Computed properties of Mg5HgS4Te2 (P3m1)

This crystal was derived from Cd5ZnS4Te2 (P3m1; itself made from CdS by substitution) by replacing Cd by Mg, then replacing Zn by Hg.

How was it computed?
VASP relaxed the cell in HSE06, with PBE PAW potentials (Mg, S, Te_GW, Hg), a 450 eV cutoff, Gaussian smearing of 0.02 eV, 25% exact exchange screened at 0.2 1/Å, and energies, forces and stresses corrected to twice the k-points along each axis by r2SCAN's change. A copy was also relaxed with r2SCAN (VASP).

Computing times, on virtual CPUs of a shared Intel Xeon server
Method | k-points | One run
HSE06 (VASP) | 5×5×1 | not given
r2SCAN (VASP) | 7×7×1 | not given
TASK (GPAW) | 7×7×1 | 2.9 min on 2 CPUs
MS0 (VASP) | 7×7×1 | not given
CAM-B3LYP (VASP) | 4×4×1 | not given
One run is the wall time to compute the 12-atom cell from scratch, at fixed geometry with those k-points, plus any analysis of its bands, orbitals and charges, which differs between methods. Semilocal runs correct the energies, forces and stresses of HSE06 (VASP) for a coarse k-mesh, and a single run's time leaves them out.

Spin-orbit coupling is left out of the properties listed below, though the crystal holds Hg and Te. The formation energy's elemental references include the S8 molecule.

Where are the atoms?
Trigonal, P3m1 (No. 156), with a = 4.226 Å, c = 20.593 Å
S 1b (1/3, 2/3, 0.2965), 1a (0, 0, 0.1463), 1b (1/3, 2/3, 0.6130), 1a (0, 0, 0.4474)
Hg 1b (1/3, 2/3, 0.4881)
Mg 1b (1/3, 2/3, 0.1782), 1a (0, 0, 0.0277), 1a (0, 0, 0.3279), 1b (1/3, 2/3, 0.8355), 1a (0, 0, 0.6432)
Te 1b (1/3, 2/3, 0.9711), 1a (0, 0, 0.7792)

What does the calculation predict?
Property | Method and value
Band gap (eV) | HSE06 gives 1.33, r2SCAN gives 0.85
Formation energy (eV/atom) | HSE06 gives −1.107, r2SCAN gives −1.162
Volume per atom (Å³) | HSE06 gives 26.54, r2SCAN gives 26.56

In HSE06 the gap is direct; the valence edge is mainly Te p; the conduction edge is mainly Hg s and S s. CAM-B3LYP typically makes a semiconductor's gap 2.5 eV too wide. The hybrid CAM-B3LYP in the program VASP disagrees on the band gap, giving 3.98 eV. Local-orbital LDA in the program GPAW disagrees on the band gap, giving 0.36 eV.

What is known of its stability?
At 0 K, PBEsol in the program VASP finds no imaginary vibration at the zone centre.